Relaxed structures: PdAuAg2Sn6

A uniaxial stress strained PdAuAg2Sn6 along [100]. Positive strain is tensile. Indices refer to the conventional cell of the ordered crystal (P2). The atoms and the rest of the lattice relaxed, so that the only stress is the imposed one.

PdAuAg2Sn6 (P2), relaxed in PBEsol (VASP):
{"group": "P2", "cell": {"a": 5.933, "b": 6.487, "c": 6.514, "beta": 115.02}, "sites": [["Ag", "2e", 0.3017, 0.3201, 0.276], ["Au", "1a", 0, 0.999, 0], ["Pd", "1c", 0.5, 0.5135, 0], ["Sn", "2e", 0.0276, 0.651, 0.7384], ["Sn", "2e", 0.2121, 0.1981, 0.7379], ["Sn", "2e", 0.466, 0.8246, 0.2619]]}

PdAuAg2Sn6 (P2), -1.6% uniaxial strain along [100], relaxed in r2SCAN (VASP):
{"group": "P2", "cell": {"a": 5.865, "b": 6.604, "c": 6.597, "beta": 113.76}, "sites": [["Ag", "2e", 0.3017, 0.3184, 0.2776], ["Au", "1a", 0, 0.9941, 0], ["Pd", "1c", 0.5, 0.5157, 0], ["Sn", "2e", 0.0315, 0.6509, 0.7351], ["Sn", "2e", 0.2081, 0.2022, 0.7381], ["Sn", "2e", 0.4625, 0.8236, 0.2636]]}

PdAuAg2Sn6 (P2), -1.6% uniaxial strain along [100], relaxed in PBEsol (VASP):
{"group": "P2", "cell": {"a": 5.84, "b": 6.599, "c": 6.395, "beta": 113.14}, "sites": [["Ag", "2e", 0.2953, 0.3151, 0.2819], ["Au", "1a", 0, 0.9986, 0], ["Pd", "1c", 0.5, 0.5134, 0], ["Sn", "2e", 0.0283, 0.648, 0.7415], ["Sn", "2e", 0.2196, 0.2021, 0.7366], ["Sn", "2e", 0.4651, 0.8288, 0.2586]]}

PdAuAg2Sn6 (P2), -0.8% uniaxial strain along [100], relaxed in r2SCAN (VASP):
{"group": "P2", "cell": {"a": 5.913, "b": 6.561, "c": 6.624, "beta": 114.34}, "sites": [["Ag", "2e", 0.3034, 0.3199, 0.2759], ["Au", "1a", 0, 0.9944, 0], ["Pd", "1c", 0.5, 0.5158, 0], ["Sn", "2e", 0.0319, 0.6517, 0.7349], ["Sn", "2e", 0.2059, 0.201, 0.7381], ["Sn", "2e", 0.4619, 0.8223, 0.2642]]}

PdAuAg2Sn6 (P2), -0.8% uniaxial strain along [100], relaxed in PBEsol (VASP):
{"group": "P2", "cell": {"a": 5.886, "b": 6.533, "c": 6.479, "beta": 114.41}, "sites": [["Ag", "2e", 0.2998, 0.3181, 0.2777], ["Au", "1a", 0, 0.9984, 0], ["Pd", "1c", 0.5, 0.5137, 0], ["Sn", "2e", 0.0271, 0.65, 0.739], ["Sn", "2e", 0.2142, 0.1998, 0.7377], ["Sn", "2e", 0.4666, 0.826, 0.2611]]}

PdAuAg2Sn6 (P2), +0.8% uniaxial strain along [100], relaxed in r2SCAN (VASP):
{"group": "P2", "cell": {"a": 6.009, "b": 6.487, "c": 6.659, "beta": 115.2}, "sites": [["Ag", "2e", 0.3048, 0.323, 0.2737], ["Au", "1a", 0, 0.9955, 0], ["Pd", "1c", 0.5, 0.5151, 0], ["Sn", "2e", 0.0335, 0.653, 0.7352], ["Sn", "2e", 0.2034, 0.1984, 0.7381], ["Sn", "2e", 0.4601, 0.8203, 0.2645]]}

PdAuAg2Sn6 (P2), +0.8% uniaxial strain along [100], relaxed in PBEsol (VASP):
{"group": "P2", "cell": {"a": 5.981, "b": 6.448, "c": 6.534, "beta": 115.47}, "sites": [["Ag", "2e", 0.3027, 0.322, 0.2751], ["Au", "1a", 0, 0, 0], ["Pd", "1c", 0.5, 0.5129, 0], ["Sn", "2e", 0.0287, 0.6517, 0.7384], ["Sn", "2e", 0.2113, 0.1964, 0.7376], ["Sn", "2e", 0.4649, 0.8234, 0.2621]]}

PdAuAg2Sn6 (P2), +1.6% uniaxial strain along [100], relaxed in r2SCAN (VASP) (doubtful):
{"group": "P2", "cell": {"a": 6.057, "b": 6.45, "c": 6.675, "beta": 115.58}, "sites": [["Ag", "2e", 0.305, 0.325, 0.2729], ["Au", "1a", 0, 0.9963, 0], ["Pd", "1c", 0.5, 0.5143, 0], ["Sn", "2e", 0.0346, 0.6538, 0.7354], ["Sn", "2e", 0.2025, 0.1968, 0.7379], ["Sn", "2e", 0.4593, 0.8192, 0.2647]]}

PdAuAg2Sn6 (P2), +1.6% uniaxial strain along [100], relaxed in PBEsol (VASP):
{"group": "P2", "cell": {"a": 6.029, "b": 6.411, "c": 6.55, "beta": 115.85}, "sites": [["Ag", "2e", 0.3034, 0.3241, 0.2744], ["Au", "1a", 0, 0.0012, 0], ["Pd", "1c", 0.5, 0.5122, 0], ["Sn", "2e", 0.0299, 0.6522, 0.7387], ["Sn", "2e", 0.2108, 0.1947, 0.7373], ["Sn", "2e", 0.4636, 0.8223, 0.2622]]}

PdAuAg2Sn6 (P2), +1.6% uniaxial strain along [100], other dimensions held, relaxed in r2SCAN (VASP):
{"group": "P2", "cell": {"a": 6.056, "b": 6.524, "c": 6.66, "beta": 115.14}, "sites": [["Ag", "2e", 0.3031, 0.3235, 0.2724], ["Au", "1a", 0, 0.9952, 0], ["Pd", "1c", 0.5, 0.5155, 0], ["Sn", "2e", 0.035, 0.652, 0.7362], ["Sn", "2e", 0.2042, 0.1989, 0.7393], ["Sn", "2e", 0.4579, 0.8202, 0.2628]]}

PdAuAg2Sn6 (P2), +1.6% uniaxial strain along [100], other dimensions held, relaxed in PBEsol (VASP):
{"group": "P2", "cell": {"a": 6.029, "b": 6.489, "c": 6.53, "beta": 115.34}, "sites": [["Ag", "2e", 0.3012, 0.3223, 0.2743], ["Au", "1a", 0, 0, 0], ["Pd", "1c", 0.5, 0.5131, 0], ["Sn", "2e", 0.0305, 0.6505, 0.74], ["Sn", "2e", 0.2128, 0.1967, 0.7386], ["Sn", "2e", 0.4628, 0.8239, 0.2602]]}
